Relaxed structures: Sn

Films of Sn with (111) faces were cut to different thicknesses. Hydrogen caps every broken bond. The in-plane lattice was held at the bulk's, and all atoms relaxed.

The (111) surface of Sn (Fd-3m), 7.5 Å film, hydrogen-capped, relaxed in PBEsol (Quantum ESPRESSO):
6
Lattice="4.6182 0 0 -2.3091 3.9995 0 0 0 21.2073" pbc="T T F"
H 0 2.666 6.575
Sn 0 2.666 8.31
Sn 0 0 9.202
Sn 0 0 12.005
Sn 2.309 1.333 12.897
H 2.309 1.333 14.632

The (111) surface of Sn (Fd-3m), 11.3 Å film, hydrogen-capped, relaxed in PBEsol (Quantum ESPRESSO):
8
Lattice="4.6182 0 0 -2.3091 3.9995 0 0 0 24.9731" pbc="T T F"
H 0 2.666 6.575
Sn 0 2.666 8.312
Sn 0 0 9.204
Sn 0 0 12.017
Sn 2.309 1.333 12.957
Sn 2.309 1.333 15.769
Sn 0 2.666 16.661
H 0 2.666 18.398

The (111) surface of Sn (Fd-3m), 15.1 Å film, hydrogen-capped, relaxed in PBEsol (Quantum ESPRESSO):
10
Lattice="4.6182 0 0 -2.3091 3.9995 0 0 0 28.7389" pbc="T T F"
H 0 2.666 6.57
Sn 0 2.666 8.306
Sn 0 0 9.203
Sn 0 0 12.017
Sn 2.309 1.333 12.959
Sn 2.309 1.333 15.78
Sn 0 2.666 16.722
Sn 0 2.666 19.536
Sn 0 0 20.433
H 0 0 22.169

The (111) surface of Sn (Fd-3m), 18.8 Å film, hydrogen-capped, relaxed in PBEsol (Quantum ESPRESSO):
12
Lattice="4.6182 0 0 -2.3091 3.9995 0 0 0 32.5047" pbc="T T F"
H 0 2.666 6.562
Sn 0 2.666 8.299
Sn 0 0 9.196
Sn 0 0 12.012
Sn 2.309 1.333 12.955
Sn 2.309 1.333 15.78
Sn 0 2.666 16.724
Sn 0 2.666 19.55
Sn 0 0 20.493
Sn 0 0 23.308
Sn 2.309 1.333 24.206
H 2.309 1.333 25.943
